Relaxed structures: GeS2

A uniaxial stress strained a sheet of GeS2 in its plane, at right angles to a shortest lattice vector. Positive strain is tensile. The atoms and the rest of the lattice relaxed, so that the only stress is the imposed one.

A sheet of GeS2, relaxed in r2SCAN (VASP):
3
Lattice="0 3.4779 0 -3.4779 0 0 0 0 15.8543" pbc="T T F"
S -1.739 0 6.521
Ge -1.739 1.739 7.927
S 0 1.739 9.333

A sheet of GeS2, relaxed in vdW-DF-cx (SIESTA):
3
Lattice="0 3.4898 0 -3.4898 0 0 0 0 15.8543" pbc="T T F"
S -1.745 0 6.469
Ge -1.745 1.745 7.927
S 0 1.745 9.385

A sheet of GeS2, -1.5% uniaxial strain in its plane, at right angles to a shortest lattice vector, relaxed in PBEsol (GPAW):
3
Lattice="0 3.4581 0 -3.4086 0 0 0 0 15.8543" pbc="T T F"
S -1.704 0 6.496
Ge -1.704 1.729 7.922
S 0 1.729 9.363

A sheet of GeS2, -1.5% uniaxial strain in its plane, at right angles to a shortest lattice vector, relaxed in r2SCAN (VASP):
3
Lattice="0 3.4751 0 -3.4259 0 0 0 0 15.8543" pbc="T T F"
S -1.713 0 6.516
Ge -1.713 1.738 7.923
S 0 1.738 9.342

A sheet of GeS2, -1.5% uniaxial strain in its plane, at right angles to a shortest lattice vector, relaxed in vdW-DF-cx (SIESTA):
3
Lattice="0 3.4873 0 -3.4375 0 0 0 0 15.8543" pbc="T T F"
S -1.719 0 6.464
Ge -1.719 1.744 7.923
S 0 1.744 9.394

A sheet of GeS2, +1.5% uniaxial strain in its plane, at right angles to a shortest lattice vector, relaxed in PBEsol (GPAW):
3
Lattice="0 3.463 0 -3.5124 0 0 0 0 15.8543" pbc="T T F"
S -1.756 0 6.506
Ge -1.756 1.732 7.932
S 0 1.732 9.343

A sheet of GeS2, +1.5% uniaxial strain in its plane, at right angles to a shortest lattice vector, relaxed in r2SCAN (VASP):
3
Lattice="0 3.4807 0 -3.5302 0 0 0 0 15.8543" pbc="T T F"
S -1.765 0 6.526
Ge -1.765 1.74 7.932
S 0 1.74 9.324

A sheet of GeS2, +1.5% uniaxial strain in its plane, at right angles to a shortest lattice vector, relaxed in vdW-DF-cx (SIESTA):
3
Lattice="0 3.4926 0 -3.5422 0 0 0 0 15.8543" pbc="T T F"
S -1.771 0 6.474
Ge -1.771 1.746 7.932
S 0 1.746 9.376

A sheet of GeS2, +3% uniaxial strain in its plane, at right angles to a shortest lattice vector, relaxed in PBEsol (GPAW):
3
Lattice="0 3.4655 0 -3.5643 0 0 0 0 15.8543" pbc="T T F"
S -1.782 0 6.512
Ge -1.782 1.733 7.936
S 0 1.733 9.334

A sheet of GeS2, +3% uniaxial strain in its plane, at right angles to a shortest lattice vector, relaxed in r2SCAN (VASP):
3
Lattice="0 3.4836 0 -3.5824 0 0 0 0 15.8543" pbc="T T F"
S -1.791 0 6.531
Ge -1.791 1.742 7.936
S 0 1.742 9.314

A sheet of GeS2, +3% uniaxial strain in its plane, at right angles to a shortest lattice vector, relaxed in vdW-DF-cx (SIESTA):
3
Lattice="0 3.4954 0 -3.5946 0 0 0 0 15.8543" pbc="T T F"
S -1.797 0 6.478
Ge -1.797 1.748 7.936
S 0 1.748 9.368

A sheet of GeS2, +3% uniaxial strain in its plane, at right angles to a shortest lattice vector, other dimensions held, relaxed in PBEsol (GPAW):
3
Lattice="0 3.4605 0 -3.5643 0 0 0 0 15.8543" pbc="T T F"
S -1.782 0 6.511
Ge -1.782 1.73 7.937
S 0 1.73 9.334

A sheet of GeS2, +3% uniaxial strain in its plane, at right angles to a shortest lattice vector, other dimensions held, relaxed in r2SCAN (VASP):
3
Lattice="0 3.4781 0 -3.5824 0 0 0 0 15.8543" pbc="T T F"
S -1.791 0 6.53
Ge -1.791 1.739 7.936
S 0 1.739 9.315

A sheet of GeS2, +3% uniaxial strain in its plane, at right angles to a shortest lattice vector, other dimensions held, relaxed in vdW-DF-cx (SIESTA):
3
Lattice="0 3.4899 0 -3.5946 0 0 0 0 15.8543" pbc="T T F"
S -1.797 0 6.477
Ge -1.797 1.745 7.936
S 0 1.745 9.368
